Relaxed structures: HfTiIr4Zn2

One point defect at a time was put into HfTiIr4Zn2: Zn vacancy (site 1 of 2); Hf vacancy; Ti-on-Ir antisite. The perfect cell has 32 atoms. Its lattice was held, and the atoms relaxed.

HfTiIr4Zn2 (P4/mmm), relaxed in PBEsol:
{"group": "P4/mmm", "cell": {"a": 4.342, "c": 6.167}, "sites": [["Hf", "1a", 0, 0, 0], ["Ir", "4i", 0, 0.5, 0.2595], ["Ti", "1d", 0.5, 0.5, 0.5], ["Zn", "1b", 0, 0, 0.5], ["Zn", "1c", 0.5, 0.5, 0]]}

A neutral Zn vacancy (site 1 of 2) in HfTiIr4Zn2 (P4/mmm), 32-atom cell, relaxed in r2SCAN:
{"group": "I4/mmm", "cell": {"a": 8.724, "c": 12.385}, "sites": [["Hf", "4d", 0, 0.5, 0.25], ["Hf", "4e", 0, 0, 0.2484], ["Ir", "16n", 0, 0.2465, 0.1183], ["Ir", "16n", 0, 0.2499, 0.3796], ["Ti", "8h", 0.2482, 0.2482, 0], ["Zn", "2b", 0, 0, 0.5], ["Zn", "4c", 0, 0.5, 0], ["Zn", "8f", 0.25, 0.25, 0.25]]}

A neutral Zn vacancy (site 1 of 2) in HfTiIr4Zn2 (P4/mmm), 32-atom cell, relaxed in PBEsol:
{"group": "I4/mmm", "cell": {"a": 8.684, "c": 12.334}, "sites": [["Hf", "4d", 0, 0.5, 0.25], ["Hf", "4e", 0, 0, 0.2487], ["Ir", "16n", 0, 0.246, 0.118], ["Ir", "16n", 0, 0.25, 0.3797], ["Ti", "8h", 0.2483, 0.2483, 0], ["Zn", "2b", 0, 0, 0.5], ["Zn", "4c", 0, 0.5, 0], ["Zn", "8f", 0.25, 0.25, 0.25]]}

A neutral Hf vacancy in HfTiIr4Zn2 (P4/mmm), 32-atom cell, relaxed in r2SCAN:
{"group": "I4/mmm", "cell": {"a": 8.724, "c": 12.385}, "sites": [["Hf", "2b", 0, 0, 0.5], ["Hf", "4c", 0, 0.5, 0], ["Ir", "16n", 0, 0.2439, 0.1269], ["Ir", "16n", 0, 0.2486, 0.371], ["Ti", "8f", 0.25, 0.25, 0.25], ["Zn", "4d", 0, 0.5, 0.25], ["Zn", "4e", 0, 0, 0.2474], ["Zn", "8h", 0.2457, 0.2457, 0]]}

A neutral Hf vacancy in HfTiIr4Zn2 (P4/mmm), 32-atom cell, relaxed in PBEsol:
{"group": "I4/mmm", "cell": {"a": 8.684, "c": 12.334}, "sites": [["Hf", "2b", 0, 0, 0.5], ["Hf", "4c", 0, 0.5, 0], ["Ir", "16n", 0, 0.2431, 0.1264], ["Ir", "16n", 0, 0.2487, 0.3708], ["Ti", "8f", 0.25, 0.25, 0.25], ["Zn", "4d", 0, 0.5, 0.25], ["Zn", "4e", 0, 0, 0.248], ["Zn", "8h", 0.2466, 0.2466, 0]]}

A neutral Ti-on-Ir antisite in HfTiIr4Zn2 (P4/mmm), 32-atom cell, relaxed in r2SCAN:
32
Lattice="0 8.7243 0 -8.7243 0 0 4.3621 4.3621 6.1923" pbc="T T T"
Zn -6.5 6.543 0.015
Zn -2.225 6.543 0.015
Ir -4.362 2.181 1.555
Ir -6.567 4.333 1.599
Ir -2.158 4.333 1.599
Ir -4.362 6.543 1.628
Ir 0 6.543 1.588
Ir -6.567 8.754 1.599
Ir -2.158 8.754 1.599
Ti 0 2.181 1.792
Zn -4.362 4.375 3.078
Zn 0 4.453 3.111
Ti -6.537 6.543 3.081
Ti -2.188 6.543 3.081
Zn 0 8.634 3.111
Zn -4.362 8.711 3.078
Ti -6.419 10.905 3.112
Ti -2.305 10.905 3.112
Ir 0 10.905 4.436
Ir -2.176 4.367 4.581
Ir 2.176 4.367 4.581
Ir -4.362 6.543 4.603
Ir 0 6.543 4.625
Ir -2.176 8.719 4.581
Ir 2.176 8.719 4.581
Ir -4.362 10.905 4.613
Hf -4.362 4.348 6.173
Zn -2.208 6.543 6.19
Zn 2.208 6.543 6.19
Hf -4.362 8.738 6.173
Hf 0 8.763 6.19
Hf 0 13.048 6.19

A neutral Ti-on-Ir antisite in HfTiIr4Zn2 (P4/mmm), 32-atom cell, relaxed in PBEsol:
32
Lattice="0 8.6837 0 -8.6837 0 0 4.3418 4.3418 6.1669" pbc="T T T"
Hf -4.342 4.377 0.001
Zn -6.472 6.513 0.015
Zn -2.212 6.513 0.015
Hf -4.342 8.649 0.001
Ir -4.342 2.171 1.555
Ir -6.537 4.309 1.594
Ir -2.146 4.309 1.594
Ir -4.342 6.513 1.622
Ir 0 6.513 1.585
Ir -6.537 8.716 1.594
Ir -2.146 8.716 1.594
Ti 0 2.171 1.747
Zn -4.342 4.351 3.066
Zn 0 4.416 3.097
Ti -6.507 6.513 3.068
Ti -2.176 6.513 3.068
Zn 0 8.609 3.097
Zn -4.342 8.675 3.066
Ti -6.408 10.855 3.107
Ti -2.276 10.855 3.107
Ir 0 10.855 4.443
Ir -2.165 4.348 4.562
Ir 2.165 4.348 4.562
Ir -4.342 6.513 4.578
Ir 0 6.513 4.6
Ir -2.165 8.677 4.562
Ir 2.165 8.677 4.562
Ir -4.342 10.855 4.591
Hf -4.342 4.328 6.144
Hf -4.342 8.698 6.144
Zn -2.196 6.513 6.163
Zn 2.196 6.513 6.163
